Relaxed structures: Mg2CdCaSe4

Biaxial strain was applied to Mg2CdCaSe4 in the (001) plane. Positive strain is tensile. Indices refer to the conventional cell of the ordered crystal (Cm). The atoms and the rest of the lattice relaxed, so that the only stress is the imposed one.

Mg2CdCaSe4 (Cm), +1% biaxial strain in the (001) plane, relaxed in r2SCAN (VASP):
{"group": "Cm", "cell": {"a": 16.02, "b": 4.397, "c": 7.46, "beta": 117.06}, "sites": [["Ca", "2a", 0.2483, 0, 0.5773], ["Cd", "2a", 0.2493, 0.5, 0.0885], ["Mg", "2a", 0.0059, 0, 0.6707], ["Mg", "2a", 0.4957, 0, 0.1638], ["Se", "2a", 0.0501, 0, 0.3756], ["Se", "2a", 0.0596, 0.5, 0.8929], ["Se", "2a", 0.3148, 0, 0.9949], ["Se", "2a", 0.3265, 0.5, 0.4864]]}

Mg2CdCaSe4 (Cm), +1% biaxial strain in the (001) plane, relaxed in PBEsol (VASP):
{"group": "Cm", "cell": {"a": 15.928, "b": 4.383, "c": 7.427, "beta": 117.19}, "sites": [["Ca", "2a", 0.2484, 0, 0.5758], ["Cd", "2a", 0.2493, 0.5, 0.0891], ["Mg", "2a", 0.0073, 0, 0.6725], ["Mg", "2a", 0.495, 0, 0.1636], ["Se", "2a", 0.0504, 0, 0.3754], ["Se", "2a", 0.0602, 0.5, 0.8946], ["Se", "2a", 0.3128, 0, 0.9928], ["Se", "2a", 0.3265, 0.5, 0.4863]]}

Mg2CdCaSe4 (Cm), +2% biaxial strain in the (001) plane, relaxed in r2SCAN (VASP):
{"group": "Cm", "cell": {"a": 15.917, "b": 4.441, "c": 7.407, "beta": 115.87}, "sites": [["Ca", "2a", 0.2479, 0, 0.5798], ["Cd", "2a", 0.2493, 0.5, 0.0904], ["Mg", "2a", 0.0051, 0, 0.6692], ["Mg", "2a", 0.496, 0, 0.1634], ["Se", "2a", 0.0503, 0, 0.3715], ["Se", "2a", 0.06, 0.5, 0.8886], ["Se", "2a", 0.3154, 0, 0.9985], ["Se", "2a", 0.326, 0.5, 0.4887]]}

Mg2CdCaSe4 (Cm), +2% biaxial strain in the (001) plane, relaxed in PBEsol (VASP):
{"group": "Cm", "cell": {"a": 15.825, "b": 4.426, "c": 7.369, "beta": 115.99}, "sites": [["Ca", "2a", 0.2481, 0, 0.5783], ["Cd", "2a", 0.2493, 0.5, 0.0906], ["Mg", "2a", 0.0064, 0, 0.6711], ["Mg", "2a", 0.4954, 0, 0.1635], ["Se", "2a", 0.0506, 0, 0.3713], ["Se", "2a", 0.0607, 0.5, 0.8902], ["Se", "2a", 0.3135, 0, 0.9966], ["Se", "2a", 0.3259, 0.5, 0.4883]]}

Mg2CdCaSe4 (Cm), +3% biaxial strain in the (001) plane, relaxed in r2SCAN (VASP):
{"group": "Cm", "cell": {"a": 15.809, "b": 4.484, "c": 7.35, "beta": 114.63}, "sites": [["Ca", "2a", 0.2473, 0, 0.5824], ["Cd", "2a", 0.2495, 0.5, 0.0925], ["Mg", "2a", 0.0044, 0, 0.6677], ["Mg", "2a", 0.4962, 0, 0.1628], ["Se", "2a", 0.0505, 0, 0.367], ["Se", "2a", 0.0607, 0.5, 0.884], ["Se", "2a", 0.316, 0, 0.0021], ["Se", "2a", 0.3254, 0.5, 0.4914]]}

Mg2CdCaSe4 (Cm), +3% biaxial strain in the (001) plane, relaxed in PBEsol (VASP):
{"group": "Cm", "cell": {"a": 15.717, "b": 4.469, "c": 7.306, "beta": 114.73}, "sites": [["Ca", "2a", 0.2475, 0, 0.5807], ["Cd", "2a", 0.2495, 0.5, 0.0926], ["Mg", "2a", 0.0056, 0, 0.6698], ["Mg", "2a", 0.4956, 0, 0.1631], ["Se", "2a", 0.0509, 0, 0.3669], ["Se", "2a", 0.0614, 0.5, 0.8856], ["Se", "2a", 0.3142, 0, 0.0003], ["Se", "2a", 0.3253, 0.5, 0.491]]}

Mg2CdCaSe4 (Cm), +3% biaxial strain in the (001) plane, other dimensions held, relaxed in r2SCAN (VASP):
{"group": "Cm", "cell": {"a": 16.282, "b": 4.484, "c": 7.557, "beta": 116.72}, "sites": [["Ca", "2a", 0.2486, 0, 0.5779], ["Cd", "2a", 0.25, 0.5, 0.0886], ["Mg", "2a", 0.0044, 0, 0.6689], ["Mg", "2a", 0.4957, 0, 0.1645], ["Se", "2a", 0.0506, 0, 0.3761], ["Se", "2a", 0.0601, 0.5, 0.8925], ["Se", "2a", 0.3152, 0, 0.996], ["Se", "2a", 0.3255, 0.5, 0.4855]]}

Mg2CdCaSe4 (Cm), +3% biaxial strain in the (001) plane, other dimensions held, relaxed in PBEsol (VASP):
{"group": "Cm", "cell": {"a": 16.184, "b": 4.469, "c": 7.528, "beta": 116.86}, "sites": [["Ca", "2a", 0.2489, 0, 0.5776], ["Cd", "2a", 0.2498, 0.5, 0.0888], ["Mg", "2a", 0.0054, 0, 0.67], ["Mg", "2a", 0.4955, 0, 0.1644], ["Se", "2a", 0.0511, 0, 0.3761], ["Se", "2a", 0.0608, 0.5, 0.8935], ["Se", "2a", 0.3136, 0, 0.995], ["Se", "2a", 0.325, 0.5, 0.4847]]}
